Crystal record: InSbF6 (C2/m)

The starting structure is a calculated one from the Alexandria database (agm003764329).

r2SCAN: meta-GGA DFT (our DFT code), gave the structure
HSE06: hybrid DFT (VASP), at the r2SCAN geometry
PBEsol: plane-wave DFT (our DFT code), relaxed for itself
DD-RSH-CAM+SOC: dielectric-dependent hybrid DFT (our DFT code), at the r2SCAN geometry

Computing times, on virtual CPUs of a shared AMD EPYC server
Method | k-points | One run
r2SCAN (our DFT code) | 6×6×6 | 43 s on 1 CPU
PBEsol (our DFT code) | 6×6×6 | 23 s on 1 CPU
r2SCAN+D3(BJ)-ATM (our DFT code) | 6×6×6 | 24 s on 1 CPU
MGGAC (VASP) | 6×6×6 | not given
HSE06 (VASP) | 3×3×3 | not given
DD-RSH-CAM+SOC (our DFT code) | 3×3×3 | 2.7 min on 2 CPUs
HSE06+BSE (VASP) | 5×5×6 | not given
One run is the wall time to compute the 8-atom cell from scratch, at fixed geometry with those k-points, plus any analysis of its bands, orbitals and charges, which differs between methods. One run of DD-RSH-CAM+SOC (our DFT code) leaves out the run for its permittivity. The time of a method with +BSE in its name includes its semilocal bands and screening, but not the run whose gap it borrows.

DD-RSH-CAM is a range-separated dielectric-dependent hybrid on PBE, with full exact exchange at short range and a share 1/ε∞ at long range. Its range is here the published mean, and isn't fitted. By the cell's electronic permittivity in r2SCAN, 1/ε∞ is 38.6%.

Property | Method and value
Band gap (eV) | r2SCAN gives 3.43, HSE06 gives 4.31, PBEsol gives 2.83, DD-RSH-CAM+SOC gives 6.53
Formation energy (eV/atom) | r2SCAN gives −2.545, PBEsol gives −2.359
Volume per atom (Å³) | r2SCAN gives 17.95, PBEsol gives 18.35
Mean static permittivity | r2SCAN gives 9.6, PBEsol gives 9.2
Mean electronic permittivity | r2SCAN gives 2.59, PBEsol gives 2.79
Highest TO phonon at Γ (cm⁻¹) | r2SCAN gives 553, PBEsol gives 537

In r2SCAN the gap is indirect; the valence edge is mainly F p and Sb s; the conduction edge is mainly Sb p and In s. Local-orbital PBEsol+D3(BJ) in the program SIESTA has no result, as its relaxation didn't settle in 14 steps. Excitons were added by the Bethe-Salpeter equation (HSE06+BSE, in VASP), on PBEsol bands moved rigidly to the gap of HSE06. In tests, such excitons' binding energies lay up to 35% above those of published calculations. The ions are held still. In a polar crystal their screening weakens the real binding, at times severalfold if it is well under 1 eV. The equation's k-mesh and limited bands can put its refractive index 5% off, or 10% near the absorption edge. HSE06's gap is often 1 to 3 eV too narrow in a wide-gap crystal, and about 1 eV in a thin film, which puts the excitons too low by as much, and an index up to 15% too high. In HSE06+BSE, the lowest direct exciton's binding energy is 0.97 eV, the lowest bright exciton's energy is 3.93 eV and the mean refractive index at 589 nm is 1.84. The binding energy counts from the smallest direct gap, and that exciton is bright.

At 0 K, r2SCAN finds it unstable, with imaginary vibration at the zone centre (down to 30i cm⁻¹).

Monoclinic, C2/m (No. 12), with a = 10.032 Å, b = 6.041 Å, c = 5.791 Å, β = 125.1°
F 4i (0.2430, 0, 0.138), 8j (0.0524, 0.244, 0.295)
In 2a (0, 0, 0)
Sb 2d (0, 1/2, 1/2)

In has 6 F at 2.08 Å; Sb has 6 F at 2.19 to 2.20 Å.